Relaxed structures: Ba2FeNbO6

In Ba2FeNbO6, the spins of the Fe atoms were started parallel, alternating in sign from one plane of Fe to the next, or absent. Indices refer to the conventional cell of the ordered crystal (Amm2). On the cubic axes of the simpler crystal in which Fe and Nb aren't told apart, (001) is of the type {110} and (100) is of the type {100}. The atoms, the lattice and the sizes of the moments relaxed in each state.

Ba2FeNbO6 (Amm2), spins ferromagnetic, relaxed in PBE:
{"group": "Amm2", "cell": {"a": 8.424, "b": 5.708, "c": 5.712}, "sites": [["Ba", "4c", 0.2715, 0, 0.9992], ["Fe", "2b", 0.5, 0, 0.4965], ["Nb", "2a", 0, 0, 0.5072], ["O", "4c", 0.2339, 0, 0.4925], ["O", "4d", 0, 0.2489, 0.2404], ["O", "4e", 0.5, 0.2495, 0.746]]}

Ba2FeNbO6 (Amm2), spins alternating (001) planes, relaxed in PBE:
{"group": "Amm2", "cell": {"a": 8.316, "b": 5.759, "c": 5.768}, "sites": [["Ba", "4c", 0.2731, 0, 0.9977], ["Fe", "2b", 0.5, 0, 0.4971], ["Nb", "2a", 0, 0, 0.485], ["O", "4c", 0.2358, 0, 0.5116], ["O", "4d", 0, 0.2497, 0.2615], ["O", "4e", 0.5, 0.2486, 0.2583]]}

Ba2FeNbO6 (Amm2), spins alternating (100) planes, relaxed in PBE:
{"group": "Amm2", "cell": {"a": 8.436, "b": 5.708, "c": 5.711}, "sites": [["Ba", "4c", 0.2715, 0, 0.0007], ["Fe", "2b", 0.5, 0, 0.5032], ["Nb", "2a", 0, 0, 0.4928], ["O", "4c", 0.2336, 0, 0.5075], ["O", "4d", 0, 0.2488, 0.7599], ["O", "4e", 0.5, 0.2494, 0.254]]}

Ba2FeNbO6 (Amm2), no spin, relaxed in PBE:
{"group": "Amm2", "cell": {"a": 7.969, "b": 5.719, "c": 5.719}, "sites": [["Ba", "4c", 0.2743, 0, 0.9961], ["Fe", "2b", 0.5, 0, 0.4959], ["Nb", "2a", 0, 0, 0.4965], ["O", "4c", 0.2484, 0, 0.496], ["O", "4d", 0, 0.25, 0.2456], ["O", "4e", 0.5, 0.25, 0.246]]}
